Relaxed structures: K5CuSb2

In K5CuSb2, one Cu atom in 4 was replaced by Ni, Zn or Ag. All runs used one cell of 32 atoms, in which the atoms and the lattice relaxed.

Ni substituting for Cu in K5CuSb2 (R-3m), 1 in 4, spin-polarized, relaxed in r2SCAN:
{"group": "R-3m", "cell": {"a": 11.873, "c": 28.071}, "sites": [["Cu", "9e", 0, 0.5, 0], ["K", "3b", 0, 0, 0.5], ["K", "6c", 0, 0, 0.2172], ["K", "6c", 0, 0, 0.3639], ["K", "9d", 0, 0.5, 0.5], ["K", "18h", 0, 0.5, 0.7833], ["K", "18h", 0.002, 0.501, 0.6366], ["Ni", "3a", 0, 0, 0], ["Sb", "6c", 0, 0, 0.0874], ["Sb", "18h", 0.0002, 0.5001, 0.0883]]}

Ni substituting for Cu in K5CuSb2 (R-3m), 1 in 4, spin-polarized, relaxed in PBEsol:
{"group": "R-3m", "cell": {"a": 11.767, "c": 27.815}, "sites": [["Cu", "9e", 0, 0.5, 0], ["K", "3b", 0, 0, 0.5], ["K", "6c", 0, 0, 0.2178], ["K", "6c", 0, 0, 0.3644], ["K", "9d", 0, 0.5, 0.5], ["K", "18h", 0.0001, 0.5001, 0.7827], ["K", "18h", 0.0028, 0.5014, 0.6364], ["Ni", "3a", 0, 0, 0], ["Sb", "6c", 0, 0, 0.0875], ["Sb", "18h", 0.0003, 0.5002, 0.0887]]}

Zn substituting for Cu in K5CuSb2 (R-3m), 1 in 4, relaxed in r2SCAN:
{"group": "R-3m", "cell": {"a": 11.954, "c": 28.232}, "sites": [["Cu", "9e", 0, 0.5, 0], ["K", "3b", 0, 0, 0.5], ["K", "6c", 0, 0, 0.2172], ["K", "6c", 0, 0, 0.3664], ["K", "9d", 0, 0.5, 0.5], ["K", "18h", 0.0013, 0.5007, 0.2168], ["K", "18h", 0.0096, 0.5048, 0.3652], ["Sb", "6c", 0, 0, 0.089], ["Sb", "18h", 0.0002, 0.5001, 0.9118], ["Zn", "3a", 0, 0, 0]]}

Zn substituting for Cu in K5CuSb2 (R-3m), 1 in 4, relaxed in PBEsol:
{"group": "R-3m", "cell": {"a": 11.849, "c": 27.987}, "sites": [["Cu", "9e", 0, 0.5, 0], ["K", "3b", 0, 0, 0.5], ["K", "6c", 0, 0, 0.218], ["K", "6c", 0, 0, 0.367], ["K", "9d", 0, 0.5, 0.5], ["K", "18h", 0.0014, 0.5007, 0.2171], ["K", "18h", 0.0097, 0.5049, 0.3655], ["Sb", "6c", 0, 0, 0.0896], ["Sb", "18h", 0.0001, 0.5001, 0.9114], ["Zn", "3a", 0, 0, 0]]}

Ag substituting for Cu in K5CuSb2 (R-3m), 1 in 4, relaxed in r2SCAN:
{"group": "R-3m", "cell": {"a": 11.896, "c": 28.335}, "sites": [["Ag", "3a", 0, 0, 0], ["Cu", "9e", 0, 0.5, 0], ["K", "3b", 0, 0, 0.5], ["K", "6c", 0, 0, 0.2186], ["K", "6c", 0, 0, 0.3654], ["K", "9d", 0, 0.5, 0.5], ["K", "18h", 0.0005, 0.5003, 0.216], ["K", "18h", 0.0024, 0.5012, 0.3655], ["Sb", "6c", 0, 0, 0.0936], ["Sb", "18h", 0.001, 0.5005, 0.0877]]}

Ag substituting for Cu in K5CuSb2 (R-3m), 1 in 4, relaxed in PBEsol:
{"group": "R-3m", "cell": {"a": 11.794, "c": 28.067}, "sites": [["Ag", "3a", 0, 0, 0], ["Cu", "9e", 0, 0.5, 0], ["K", "3b", 0, 0, 0.5], ["K", "6c", 0, 0, 0.219], ["K", "6c", 0, 0, 0.3659], ["K", "9d", 0, 0.5, 0.5], ["K", "18h", 0.0005, 0.5002, 0.2167], ["K", "18h", 0.0026, 0.5013, 0.3659], ["Sb", "6c", 0, 0, 0.0939], ["Sb", "18h", 0.0009, 0.5005, 0.0881]]}
